Ca2CdI6 (C2/m)

The starting structure is a calculated one from the Alexandria database (agm005716077).

Our DFT code relaxed the cell in r2SCAN+D3(BJ), with our DFT code's soft PAW datasets, plane waves to 500 eV, Gaussian smearing of 0.02 eV. A copy was also relaxed with the hybrid HSE06+D3(BJ) (our DFT code) and rVV10 (our DFT code).

Computing times, on virtual CPUs of a shared AMD EPYC server
Method | k-points | One run
r2SCAN+D3(BJ) (our DFT code) | 6×6×3 | 1.8 min on 1 CPU
r2SCAN+D3(BJ) (VASP) | 6×6×3 | not given
rVV10 (our DFT code) | 6×6×3 | 68 s on 1 CPU
GLLB-SC (GPAW) | 6×6×3 | not given
HLE17 (VASP) | 6×6×3 | not given
DD-RSH-CAM (VASP) | 4×4×2 | not given
HSE06+D3(BJ) (our DFT code) | 4×4×2 | 61 s on 2 CPUs
One run is the wall time to compute the 9-atom cell from scratch, at fixed geometry with those k-points, plus any analysis of its bands, orbitals and charges, which differs between methods. One run of DD-RSH-CAM (VASP) leaves out the run for its permittivity. Semilocal runs correct the energies, forces and stresses of HSE06+D3(BJ) (our DFT code) for a coarse k-mesh, and a single run's time leaves them out.

Spin-orbit coupling is left out of the properties listed below, though the crystal holds I. The formation energy's elemental references include the I2 molecule. HSE06+D3(BJ) (our DFT code): In tests on layered crystals, this functional made a layer's own lattice about 1% too small, and put the layers about 3% too close. The HSE06+D3(BJ) k-mesh is coarse, which can put its gap about 0.05 eV off.

{"space_group": "C2/m (No. 12)", "abc_angstrom": [15.953, 4.391, 10.359], "angles": [90, 104.08, 90], "sites": [["Ca", "4i", 0.6651, 0, 0.3309], ["Cd", "2a", 0, 0, 0], ["I", "4i", 0.0231, 0, 0.2983], ["I", "4i", 0.307, 0, 0.3596], ["I", "4i", 0.6336, 0, 0.0213]]}

Band gap (eV): r2SCAN+D3(BJ) gives 2.93, HSE06+D3(BJ) gives 3.35, rVV10 gives 1.98
Formation energy (eV/atom): r2SCAN+D3(BJ) gives −1.721, HSE06+D3(BJ) gives −1.761, rVV10 gives −1.627
Volume per atom (Å³): r2SCAN+D3(BJ) gives 39.11, HSE06+D3(BJ) gives 36.78, rVV10 gives 38.90
Bulk modulus (GPa): HSE06+D3(BJ) gives 18, rVV10 gives 17

In r2SCAN+D3(BJ) the gap is direct; the valence edge is mainly I p; the conduction edge is mainly Cd s and I p. The hybrid DD-RSH-CAM in the program VASP disagrees on the band gap, giving 4.42 eV.

At 0 K, r2SCAN+D3(BJ) finds no imaginary vibration at the zone centre.